Relaxed structures: NbRh7

In NbRh7, every Nb atom was replaced by V, Ta or W. Each began in the structure of NbRh7, and the atoms and the lattice relaxed within its symmetry.

NbRh7 (Fm-3m), relaxed in rev-vdW-DF2 (VASP):
{"group": "Fm-3m", "cell": {"a": 7.683}, "sites": [["Nb", "4a", 0, 0, 0], ["Rh", "4b", 0, 0, 0.5], ["Rh", "24d", 0, 0.25, 0.25]]}

NbRh7 (Fm-3m), relaxed in SCAN (VASP):
{"group": "Fm-3m", "cell": {"a": 7.642}, "sites": [["Nb", "4a", 0, 0, 0], ["Rh", "4b", 0, 0, 0.5], ["Rh", "24d", 0, 0.25, 0.25]]}

NbRh7 (Fm-3m), relaxed in OFR2 (VASP):
{"group": "Fm-3m", "cell": {"a": 7.641}, "sites": [["Nb", "4a", 0, 0, 0], ["Rh", "4b", 0, 0, 0.5], ["Rh", "24d", 0, 0.25, 0.25]]}

NbRh7 (Fm-3m), relaxed in HSE06 (our DFT code):
{"group": "Fm-3m", "cell": {"a": 7.627}, "sites": [["Nb", "4a", 0, 0, 0], ["Rh", "4b", 0, 0, 0.5], ["Rh", "24d", 0, 0.25, 0.25]]}

NbRh7 (Fm-3m), relaxed in BLYP (SIESTA):
{"group": "Fm-3m", "cell": {"a": 7.867}, "sites": [["Nb", "4a", 0, 0, 0], ["Rh", "4b", 0, 0, 0.5], ["Rh", "24d", 0, 0.25, 0.25]]}

VRh7 (Fm-3m), relaxed in rev-vdW-DF2 (VASP):
{"group": "Fm-3m", "cell": {"a": 7.582}, "sites": [["Rh", "4b", 0, 0, 0.5], ["Rh", "24d", 0, 0.25, 0.25], ["V", "4a", 0, 0, 0]]}

VRh7 (Fm-3m), relaxed in SCAN (VASP):
{"group": "Fm-3m", "cell": {"a": 7.549}, "sites": [["Rh", "4b", 0, 0, 0.5], ["Rh", "24d", 0, 0.25, 0.25], ["V", "4a", 0, 0, 0]]}

VRh7 (Fm-3m), relaxed in OFR2 (VASP):
{"group": "Fm-3m", "cell": {"a": 7.549}, "sites": [["Rh", "4b", 0, 0, 0.5], ["Rh", "24d", 0, 0.25, 0.25], ["V", "4a", 0, 0, 0]]}

VRh7 (Fm-3m), relaxed in HSE06 (our DFT code):
{"group": "Fm-3m", "cell": {"a": 7.532}, "sites": [["Rh", "4b", 0, 0, 0.5], ["Rh", "24d", 0, 0.25, 0.25], ["V", "4a", 0, 0, 0]]}

TaRh7 (Fm-3m), relaxed in rev-vdW-DF2 (VASP):
{"group": "Fm-3m", "cell": {"a": 7.678}, "sites": [["Rh", "4b", 0, 0, 0.5], ["Rh", "24d", 0, 0.25, 0.25], ["Ta", "4a", 0, 0, 0]]}

TaRh7 (Fm-3m), relaxed in SCAN (VASP):
{"group": "Fm-3m", "cell": {"a": 7.637}, "sites": [["Rh", "4b", 0, 0, 0.5], ["Rh", "24d", 0, 0.25, 0.25], ["Ta", "4a", 0, 0, 0]]}

TaRh7 (Fm-3m), relaxed in OFR2 (VASP):
{"group": "Fm-3m", "cell": {"a": 7.644}, "sites": [["Rh", "4b", 0, 0, 0.5], ["Rh", "24d", 0, 0.25, 0.25], ["Ta", "4a", 0, 0, 0]]}

TaRh7 (Fm-3m), relaxed in HSE06 (our DFT code):
{"group": "Fm-3m", "cell": {"a": 7.633}, "sites": [["Rh", "4b", 0, 0, 0.5], ["Rh", "24d", 0, 0.25, 0.25], ["Ta", "4a", 0, 0, 0]]}

WRh7 (Fm-3m), relaxed in rev-vdW-DF2 (VASP):
{"group": "Fm-3m", "cell": {"a": 7.639}, "sites": [["Rh", "4b", 0, 0, 0.5], ["Rh", "24d", 0, 0.25, 0.25], ["W", "4a", 0, 0, 0]]}

WRh7 (Fm-3m), relaxed in SCAN (VASP):
{"group": "Fm-3m", "cell": {"a": 7.604}, "sites": [["Rh", "4b", 0, 0, 0.5], ["Rh", "24d", 0, 0.25, 0.25], ["W", "4a", 0, 0, 0]]}

WRh7 (Fm-3m), relaxed in OFR2 (VASP):
{"group": "Fm-3m", "cell": {"a": 7.61}, "sites": [["Rh", "4b", 0, 0, 0.5], ["Rh", "24d", 0, 0.25, 0.25], ["W", "4a", 0, 0, 0]]}

WRh7 (Fm-3m), relaxed in HSE06 (our DFT code):
{"group": "Fm-3m", "cell": {"a": 7.594}, "sites": [["Rh", "4b", 0, 0, 0.5], ["Rh", "24d", 0, 0.25, 0.25], ["W", "4a", 0, 0, 0]]}

WRh7 (Fm-3m), relaxed in BLYP (SIESTA):
{"group": "Fm-3m", "cell": {"a": 7.831}, "sites": [["Rh", "4b", 0, 0, 0.5], ["Rh", "24d", 0, 0.25, 0.25], ["W", "4a", 0, 0, 0]]}
